TaMoB4 (Pmmm)

This crystal was built from NbMoB4 (Pmmm; itself made from MoB2 by substitution) by replacing Nb by Ta.

PBEsol: plane-wave DFT (GPAW), gave the structure
MACE-MPA-0: machine-learned potential, relaxed for itself

Computing times, on virtual CPUs of a shared server
Method | k-points | One run
PBEsol (GPAW) | 11×11×7 | 96 s on 2 CPUs
r2SCAN (VASP) | 11×11×7 | not given
MACE-MPA-0 | n/a | under 1 s on 1 CPU
One run is the wall time to compute the 6-atom cell from scratch, at fixed geometry with those k-points, plus any analysis of its bands, orbitals and charges, which differs between methods.

The density of states is a broadened average over interpolated bands, and can be 20% or more from the value at the Fermi level itself.

{"space_group": "Pmmm (No. 47)", "abc_angstrom": [3.044, 3.308, 5.274], "angles": [90, 90, 90], "sites": [["B", "2t", 0.5, 0.5, 0.1687], ["B", "2r", 0, 0.5, 0.3352], ["Ta", "1a", 0, 0, 0], ["Mo", "1d", 0.5, 0, 0.5]]}

Property | Method and value
Formation energy (eV/atom) | PBEsol gives −0.535, MACE-MPA-0 gives −0.481
Volume per atom (Å³) | PBEsol gives 8.85, MACE-MPA-0 gives 9.00
Bulk modulus (GPa) | MACE-MPA-0 gives 271
Density of states at E_F (states/eV per atom) | PBEsol gives 0.39

It has no band gap in PBEsol, and the states at the Fermi level are mainly Mo d and Ta d.

At 0 K, MACE-MPA-0 finds it unstable, with imaginary vibration in a supercell of 48 atoms (down to 109i cm⁻¹).